Computed properties of CdHgZn2S4 (Pm)

The starting structure is that of ZnS (F-43m), with 1/4 of the Zn replaced by Hg and 1/4 of the Zn replaced by Cd in one ordered arrangement.

The geometry is from PBEsol (our DFT code, 420 eV cutoff) under symmetry constraints. Single-point runs followed with the hybrid HSE06@PBE (GPAW). Values from the machine-learned potential MACE-MPA-0+D3(BJ) follow a separate relaxation.

Computing times, on virtual CPUs of a shared Intel Xeon (Granite Rapids) server
Method | k-points | One run
PBEsol (our DFT code) | 4×6×4 | 88 s on 1 CPU
revTPSS (VASP) | 4×6×4 | not given
HSE06@PBE (GPAW) | 2×4×2 | not given
MACE-MPA-0+D3(BJ) | n/a | under 1 s on 1 CPU
One run is the wall time to compute the 8-atom cell from scratch, at fixed geometry with those k-points, plus any analysis of its bands, orbitals and charges, which differs between methods.

Spin-orbit coupling is left out of the properties listed below, though the crystal holds Hg. The formation energy's elemental references include the S8 molecule.

Property | Method and value
Band gap (eV) | PBEsol gives 0.76, HSE06@PBE gives 1.86
Formation energy (eV/atom) | PBEsol gives −0.593, MACE-MPA-0+D3(BJ) gives −0.624
Volume per atom (Å³) | PBEsol gives 21.98, MACE-MPA-0+D3(BJ) gives 22.42
Bulk modulus (GPa) | PBEsol gives 67, MACE-MPA-0+D3(BJ) gives 65
Harmonic-mean electron mass (m_e) | PBEsol gives 0.101
Harmonic-mean hole mass (m_e) | PBEsol gives 0.26

In PBEsol the gap is direct; the valence edge is mainly S p; the conduction edge is mainly S s, Zn s and Hg s.

At 0 K, PBEsol finds no imaginary vibration at the zone centre.

The crystal is monoclinic (Pm). Its primitive cell in POSCAR format:
CdHgZn2S4
1.0
6.9144 0 0.0354
0 3.9457 0
-2.2714 0 6.4328
S Zn Cd Hg
4 2 1 1
Direct
0.1488 0 0.3838
0.6113 0.5 0.3707
0.6043 0 0.8683
0.1488 0.5 0.882
0.5017 0.5 0.0028
0.5021 0 0.4988
0.9959 0.5 0.498
0.9871 0 0.9957